CuAuSb4 (Fdd2)

CuAuSb4 was built from PdSb2 (Pnnm) by replacing Pd by Cu, then replacing 50% of the Cu by Au in an ordered pattern.

How was it computed?
The geometry is from r2SCAN (our DFT code, 500 eV cutoff) under symmetry constraints. Values from the hybrid HSE06 (our DFT code), PBEsol (our DFT code) and the machine-learned potential SevenNet-0 follow a separate relaxation.

Computing times, on virtual CPUs of a shared AMD EPYC server
Method | k-points | One run
r2SCAN (our DFT code) | 5×5×5 | 2.4 min on 1 CPU
r2SCAN (VASP) | 5×5×5 | not given
PBEsol (our DFT code) | 5×5×5 | 1.8 min on 1 CPU
MS-B86bl (VASP) | 5×5×5 | not given
r2SCAN+SOC (our DFT code) | 5×5×5 | 2.1 min on 4 CPUs
HSE06 (our DFT code) | 5×5×5 | 2 min on 8 CPUs
SevenNet-0 | n/a | under 1 s on 1 CPU
One run is the wall time to compute the 12-atom cell from scratch, at fixed geometry with those k-points, plus any analysis of its bands, orbitals and charges, which differs between methods.

HSE06 tends to make a metal's bands too wide and its moments too large, so a GGA is often nearer to measurement. The density of states is a broadened average over interpolated bands, and can be 20% or more from the value at the Fermi level itself.

Where are the atoms?
The crystal is orthorhombic (Fdd2). Its primitive cell in POSCAR format:
CuAuSb4
1.0
0 -5.3784 4.1747
0 5.3784 4.1747
-6.6173 0 4.1747
Au Cu Sb
2 2 8
Direct
0.9992 0.9992 0
0.7492 0.2492 0.5
0.5007 0.5007 0
0.2507 0.7507 0.5
0.093 0.3036 0.6219
0.5609 0.7814 0.6394
0.9254 0.7148 0.3781
0.4209 0.2003 0.3606
0.4648 0.1754 0.8781
0.9503 0.6709 0.8606
0.0536 0.343 0.1219
0.5314 0.8109 0.1394

What does the calculation predict?
Property | Method and value
Formation energy (eV/atom) | r2SCAN gives 0.021, HSE06 gives 0.026, PBEsol gives −0.006, SevenNet-0 gives −0.014
Volume per atom (Å³) | r2SCAN gives 24.76, HSE06 gives 24.59, PBEsol gives 24.11, SevenNet-0 gives 24.92
Bulk modulus (GPa) | PBEsol gives 80
Density of states within 0.4 eV of E_F (states/eV per atom) | r2SCAN gives 0.41, HSE06 gives 0.36, PBEsol gives 0.43
Shear modulus (GPa) | PBEsol gives 21
Debye temperature from elasticity (K) | PBEsol gives 180

It has no band gap in r2SCAN. It has none in HSE06 either.

What is known of its stability?
At 0 K, r2SCAN finds no imaginary vibration at the zone centre, though SevenNet-0 finds a vibration that is very soft or unstable. In r2SCAN it is unstable against its elements.